Relaxed structures: Ge3N4

Films of Ge3N4 were cut with (0001) or (10-10) faces. Each has the bulk's composition, and bare surfaces. The in-plane lattice was held at the bulk's, and all atoms relaxed.

The (0001) surface of Ge3N4 (P63/m), 7.7 Å film, relaxed in HSE06 (VASP):
35
Lattice="8.0264 0 0 -4.0132 6.951 0 0 0 19.1647" pbc="T T F"
N 0 4.634 6.181
N 5.443 0.305 6.429
N 1.556 2.085 6.429
N 5.041 4.561 6.429
Ge 0.06 2.861 6.697
Ge -1.565 5.468 6.697
Ge 1.505 5.573 6.697
Ge 5.494 1.25 7.97
Ge 2.349 1.568 7.97
N 4.013 2.317 8.025
N -1.09 2.432 8.032
Ge 4.196 4.133 7.97
N 2.452 4.791 8.032
N -1.362 6.679 8.032
N 5.613 0.297 9.582
N 1.464 1.941 9.582
Ge -0.161 2.788 9.582
N 0 4.634 9.582
N 4.962 4.713 9.582
Ge 1.679 5.418 9.582
Ge -1.518 5.696 9.582
N 4.013 2.317 11.14
N -1.09 2.432 11.133
N 2.452 4.791 11.133
N -1.362 6.679 11.133
Ge 5.494 1.25 11.194
Ge 2.349 1.568 11.194
Ge 4.196 4.133 11.194
Ge 0.06 2.861 12.467
Ge -1.565 5.468 12.467
Ge 1.505 5.573 12.467
N 5.443 0.305 12.736
N 1.556 2.085 12.736
N 5.041 4.561 12.736
N 0 4.634 12.983

The (10-10) surface of Ge3N4 (P63/m), 13.9 Å film, relaxed in HSE06 (VASP):
28
Lattice="8.0264 0 0 0 3.0739 0 0 0 26.582" pbc="T T F"
N 5.315 2.073 6.272
Ge 5.024 0.536 7.017
N 3.808 0.536 8.514
N 1.109 2.073 8.506
Ge 2.068 0.536 8.911
N 6.471 0.536 8.892
Ge 7.446 2.073 9.272
Ge 4.834 0.536 9.992
N 2.266 0.536 10.806
N 4.988 2.073 10.995
N 7.804 2.073 11.087
Ge 1.553 2.073 11.542
Ge 6.383 2.073 12.214
N 6.315 0.536 13.221
N 1.711 2.073 13.361
Ge 1.643 0.536 14.368
Ge 6.474 0.536 15.04
N 0.223 0.536 15.495
N 3.038 0.536 15.587
N 5.76 2.073 15.776
Ge 3.193 2.073 16.59
Ge 0.58 0.536 17.31
N 1.555 2.073 17.69
Ge 5.958 2.073 17.671
N 6.917 0.536 18.076
N 4.218 2.073 18.068
Ge 3.002 2.073 19.565
N 2.712 0.536 20.31

The (10-10) surface of Ge3N4 (P63/m), 13.9 Å film, relaxed in PBEsol (VASP):
28
Lattice="8.0524 0 0 0 3.0813 0 0 0 26.582" pbc="T T F"
N 5.38 2.078 6.268
Ge 5.083 0.537 7.043
N 3.782 0.537 8.499
N 1.052 2.078 8.462
Ge 2.027 0.537 8.87
N 6.418 0.537 8.889
Ge 7.413 2.078 9.257
Ge 4.749 0.537 10.031
N 2.285 0.537 10.781
N 4.955 2.078 11.041
N 7.81 2.078 11.072
Ge 1.543 2.078 11.522
Ge 6.394 2.078 12.221
N 6.341 0.537 13.236
N 1.711 2.078 13.346
Ge 1.658 0.537 14.361
Ge 6.509 0.537 15.059
N 0.242 0.537 15.51
N 3.098 0.537 15.541
N 5.767 2.078 15.801
Ge 3.303 2.078 16.551
Ge 0.639 0.537 17.325
N 1.634 2.078 17.693
Ge 6.026 2.078 17.712
N 7.001 0.537 18.12
N 4.271 2.078 18.083
Ge 2.97 2.078 19.539
N 2.672 0.537 20.314

The (10-10) surface of Ge3N4 (P63/m), 13.9 Å film, relaxed in r2SCAN (VASP):
28
Lattice="8.0496 0 0 0 3.0819 0 0 0 26.582" pbc="T T F"
N 5.351 2.078 6.251
Ge 5.057 0.537 7.018
N 3.801 0.537 8.5
N 1.086 2.078 8.47
Ge 2.052 0.537 8.884
N 6.457 0.537 8.88
Ge 7.446 2.078 9.253
Ge 4.805 0.537 10.001
N 2.269 0.537 10.789
N 4.972 2.078 11.013
N 7.813 2.078 11.074
Ge 1.546 2.078 11.532
Ge 6.393 2.078 12.213
N 6.334 0.537 13.227
N 1.715 2.078 13.355
Ge 1.656 0.537 14.369
Ge 6.504 0.537 15.05
N 0.236 0.537 15.508
N 3.077 0.537 15.569
N 5.781 2.078 15.792
Ge 3.245 2.078 16.581
Ge 0.604 0.537 17.329
N 1.593 2.078 17.702
Ge 5.997 2.078 17.698
N 6.964 0.537 18.112
N 4.249 2.078 18.082
Ge 2.992 2.078 19.564
N 2.698 0.537 20.331
